Relaxed structures: SnGe

In SnGe, every Sn atom was replaced by Ti or Ta. Each began in the structure of SnGe, and the atoms and the lattice relaxed within its symmetry.

TiGe (F-43m), unstable to distortion according to a learned potential, relaxed in LAK (VASP):
{"group": "F-43m", "cell": {"a": 5.946}, "sites": [["Ge", "4d", 0.25, 0.25, 0.75], ["Ti", "4a", 0, 0, 0]]}

TiGe (F-43m), held on the lattice of SnGe, relaxed in LAK (VASP):
{"group": "F-43m", "cell": {"a": 6.257}, "sites": [["Ge", "4d", 0.25, 0.25, 0.75], ["Ti", "4a", 0, 0, 0]]}
